Relaxed structures: Mg2SnSiN4

One point defect at a time was put into Mg2SnSiN4: Sn-on-Mg antisite (site 1 of 2); Si vacancy; Sn vacancy. The perfect cell has 32 atoms. Its lattice was held, and the atoms relaxed.

A neutral Sn-on-Mg antisite (site 1 of 2) in Mg2SnSiN4 (I-4), 32-atom cell, relaxed in PBEsol (VASP):
32
Lattice="4.7108 -4.7108 0 -4.7108 -4.7108 0 0 4.7108 -8.7984" pbc="T T T"
Sn -2.275 2.422 -8.783
Sn -0.113 4.566 -8.738
N 1.315 -0.996 -7.595
N -1.302 1.026 -7.593
N -1.359 -3.546 -7.483
N -3.265 -1.064 -7.491
Si 2.327 0.014 -6.57
Mg 0.003 2.338 -6.617
Mg 0.033 -2.286 -6.549
Si -2.274 0.025 -6.547
N 3.385 -1.049 -5.658
N 1.34 -3.677 -5.612
N 1.319 1.044 -5.575
N -1.278 -0.996 -5.538
Sn 0.011 -4.77 -4.469
Mg -2.319 -2.351 -4.373
Mg 2.38 -2.348 -4.415
Sn 0.025 0.023 -4.338
N -0.993 -3.479 -3.265
N 0.993 -6.076 -3.217
N 3.661 -3.384 -3.165
N 1.079 -1.327 -3.198
Mg 2.254 -4.678 -2.31
Si -0.008 -2.391 -2.317
Si -0.024 -7.064 -2.195
Mg -2.324 -4.713 -2.209
N -1.218 -1.394 -1.584
N -1.032 -6.029 -1.202
N 1.002 -3.359 -1.223
N -3.689 -3.394 -1.147
Mg -0.002 -4.703 -0.009
Sn 2.349 -2.341 -0.027

A neutral Sn vacancy in Mg2SnSiN4 (I-4), 32-atom cell, spin-polarized, relaxed in PBEsol (VASP):
{"group": "I-4", "cell": {"a": 6.662, "c": 17.597}, "sites": [["Mg", "4e", 0, 0, 0.2531], ["Mg", "4f", 0, 0.5, 0.5028], ["Mg", "8g", 0.242, 0.7524, 0.623], ["N", "8g", 0.0241, 0.2471, 0.183], ["N", "8g", 0.0284, 0.7526, 0.9306], ["N", "8g", 0.033, 0.7214, 0.4224], ["N", "8g", 0.0342, 0.2535, 0.6812], ["Si", "8g", 0.2436, 0.7557, 0.8731], ["Sn", "2a", 0, 0, 0], ["Sn", "2c", 0, 0.5, 0.25], ["Sn", "2d", 0, 0.5, 0.75]]}
